Relaxed structures: CaFeSb2O6

In CaFeSb2O6, every Ca atom was replaced by Sr or Ba. Each began in the structure of CaFeSb2O6, and the atoms and the lattice relaxed within its symmetry.

CaFeSb2O6 (R3), spin-polarized, relaxed in PBEsol (VASP):
{"group": "R3", "cell": {"a": 5.458, "c": 15.309}, "sites": [["Ca", "3a", 0, 0, 0.0062], ["Fe", "3a", 0, 0, 0.4816], ["O", "9b", 0.0097, 0.6263, 0.0661], ["O", "9b", 0.038, 0.361, 0.5475], ["Sb", "3a", 0, 0, 0.2729], ["Sb", "3a", 0, 0, 0.7949]]}

CaFeSb2O6 (R3), spin-polarized, relaxed in vdW-DF-C09 (SIESTA):
{"group": "R3", "cell": {"a": 5.605, "c": 14.619}, "sites": [["Ca", "3a", 0, 0, 0.0059], ["Fe", "3a", 0, 0, 0.4922], ["O", "9b", 0.0256, 0.7307, 0.3925], ["O", "9b", 0.0614, 0.3488, 0.5511], ["Sb", "3a", 0, 0, 0.2785], ["Sb", "3a", 0, 0, 0.7888]]}

SrFeSb2O6 (R3), spin-polarized, relaxed in HSE06 (VASP) (doubtful: the run may have ended in a false, metastable or unconverged electronic or spin state):
{"group": "R3", "cell": {"a": 5.455, "c": 17.541}, "sites": [["Fe", "3a", 0, 0, 0.4688], ["O", "9b", 0.0146, 0.3119, 0.8747], ["O", "9b", 0.0461, 0.7073, 0.4132], ["Sb", "3a", 0, 0, 0.2532], ["Sb", "3a", 0, 0, 0.8009], ["Sr", "3a", 0, 0, 0.0099]]}

BaFeSb2O6 (R3), spin-polarized, relaxed in r2SCAN (VASP):
{"group": "R3", "cell": {"a": 5.535, "c": 18.381}, "sites": [["Ba", "3a", 0, 0, 0.0159], ["Fe", "3a", 0, 0, 0.4675], ["O", "9b", 0.0154, 0.3799, 0.5379], ["O", "9b", 0.0743, 0.7333, 0.4154], ["Sb", "3a", 0, 0, 0.2496], ["Sb", "3a", 0, 0, 0.8036]]}

BaFeSb2O6 (R3), spin-polarized, relaxed in vdW-DF-C09 (SIESTA) (doubtful: it relaxed to a cell whose proportions differ from the given one's by over 8%):
{"group": "R3", "cell": {"a": 5.634, "c": 16.309}, "sites": [["Ba", "3a", 0, 0, 0.976], ["Fe", "3a", 0, 0, 0.5238], ["O", "9b", 0.0011, 0.3316, 0.1244], ["O", "9b", 0.1129, 0.7637, 0.2663], ["Sb", "3a", 0, 0, 0.2009], ["Sb", "3a", 0, 0, 0.7307]]}

SrFeSb2O6 (R3), held on the lattice of CaFeSb2O6, spin-polarized, relaxed in PBEsol (VASP):
{"group": "R3", "cell": {"a": 5.458, "c": 15.307}, "sites": [["Fe", "3a", 0, 0, 0.5174], ["O", "9b", 0.0045, 0.3059, 0.1212], ["O", "9b", 0.0862, 0.742, 0.2704], ["Sb", "3a", 0, 0, 0.2033], ["Sb", "3a", 0, 0, 0.724], ["Sr", "3a", 0, 0, 0.9843]]}

SrFeSb2O6 (R3), held on the lattice of CaFeSb2O6, spin-polarized, relaxed in HSE06 (VASP):
{"group": "R3", "cell": {"a": 5.45, "c": 16.133}, "sites": [["Fe", "3a", 0, 0, 0.5248], ["O", "9b", 0.0041, 0.6048, 0.9286], ["O", "9b", 0.047, 0.3562, 0.7897], ["Sb", "3a", 0, 0, 0.2017], ["Sb", "3a", 0, 0, 0.7342], ["Sr", "3a", 0, 0, 0.988]]}
